HgMg4SSe4 (R3m)

This crystal was derived from HgZn4SSe4 (R3m; itself made from Zn5SSe4 by substitution) by replacing Zn by Mg.

We optimised the atoms and lattice with plane-wave HSE06 in VASP, keeping the symmetry. For comparison we relaxed it with r2SCAN (VASP) and the machine-learned potential PET-MAD-S 1.6.

Computing times, on virtual CPUs of a shared AMD EPYC server
Method | k-points | One run
HSE06 (VASP) | 3×3×3 | 3.7 min on 6 CPUs
r2SCAN (VASP) | 7×7×7 | 4.6 min on 4 CPUs
PET-MAD-S 1.6 | n/a | under 1 s on 1 CPU
One run is the wall time to compute the 10-atom cell from scratch, at fixed geometry with those k-points, plus any analysis of its bands, orbitals and charges, which differs between methods. Semilocal runs correct the energies, forces and stresses of HSE06 (VASP) for a coarse k-mesh, and a single run's time leaves them out.

Spin-orbit coupling is left out of the properties listed below, though the crystal holds Hg. The formation energy's elemental references include the S8 molecule. The HSE06 k-mesh is coarse, which can put its gap about 0.1 eV off.

The crystal is trigonal (R3m). Its primitive cell in extended XYZ format, in Å:
10
Lattice="2.1008 3.6387 0 -2.1008 3.6387 0 0 -2.4258 17.1106" pbc="T T T"
S 0 4.852 14.535
Mg 0 4.852 16.984
Mg 0 2.426 13.833
Mg 0 0 10.408
Mg 0 2.426 3.313
Se 0 2.426 11.258
Se 0 0 7.831
Se 0 4.852 4.139
Se 0 2.426 0.735
Hg 0 4.852 6.795

Hg has 4 Se at 2.64 to 2.66 Å.

Property | Method and value
Band gap (eV) | HSE06 gives 1.75, r2SCAN gives 1.26
Formation energy (eV/atom) | HSE06 gives −1.206, r2SCAN gives −1.244, PET-MAD-S 1.6 gives −1.255
Volume per atom (Å³) | HSE06 gives 26.16, r2SCAN gives 26.11, PET-MAD-S 1.6 gives 26.29
Bulk modulus (GPa) | PET-MAD-S 1.6 gives 49
Harmonic-mean electron mass (m_e) | r2SCAN gives 0.175
Harmonic-mean hole mass (m_e) | r2SCAN gives 0.38

In HSE06 the gap is direct; the valence edge is mainly Se p; the conduction edge is mainly Hg s and Se s. PBEsol in the program VASP disagrees on the band gap, giving 0.78 eV.

At 0 K, PET-MAD-S 1.6 finds no imaginary vibration in a supercell of 40 atoms.